Crystal record: Ca3Cu7Mg2 (R-3m)

This crystal was modelled from Ca3Cu7Zn2 (R-3m) by replacing Zn by Mg.

How was it computed?
The geometry is from r2SCAN (our DFT code, 500 eV cutoff) under symmetry constraints. Values from PBEsol (our DFT code), the machine-learned potential MACE-MPA-0 and N12 (VASP) follow a separate relaxation.

Computing times, on virtual CPUs of a shared AMD EPYC server
Method | k-points | One run
r2SCAN (our DFT code) | 8×8×8 | 1.9 min on 1 CPU
PBEsol (our DFT code) | 8×8×8 | 1.7 min on 1 CPU
N12 (VASP) | 8×8×8 | not given
MACE-MPA-0 | n/a | under 1 s on 1 CPU
One run is the wall time to compute the 12-atom cell from scratch, at fixed geometry with those k-points, plus any analysis of its bands, orbitals and charges, which differs between methods.

r2SCAN: This metal's shear constants change too much with the k-mesh or smearing to give. N12 is a nonseparable gradient functional of the Minnesota family, fitted to molecules and solids. The density of states is a broadened average over interpolated bands, and can be 20% or more from the value at the Fermi level itself.

What does the calculation predict?
Property | r2SCAN | PBEsol | MACE-MPA-0 | N12
Formation energy (eV/atom) | −0.063 | −0.067 | −0.105 | −0.018
Volume per atom (Å³) | 17.56 | 17.16 | 18.12 | 17.65
Bulk modulus (GPa) | 64 | 67 | 56 | n/a
Density of states within 0.4 eV of E_F (states/eV per atom) | 0.48 | 0.51 | n/a | 0.50
Shear modulus (GPa) | n/a | 24 | 22 | n/a
Debye temperature from elasticity (K) | n/a | 285 | 276 | n/a

It has no band gap in r2SCAN.

What is known of its stability?
At 0 K, PBEsol finds no imaginary vibration at the zone centre.

Where are the atoms?
The crystal is trigonal (R-3m). Its primitive cell in fractional coordinates:
a, b, c = 5.379, 5.379, 8.967 Å; α, β, γ = 90°, 107.45°, 120°
Ca 0 0 0
Ca 0.281 0.1405 0.4215
Ca 0.719 0.8595 0.5785
Cu 0 0.5 0.5
Cu 0.6753 0.5827 0.258
Cu 0.3247 0.4173 0.742
Cu 0.6753 0.0926 0.258
Cu 0.3247 0.9074 0.742
Cu 0.1654 0.5827 0.258
Cu 0.8346 0.4173 0.742
Mg 0.6629 0.3315 0.9944
Mg 0.3371 0.6685 0.0056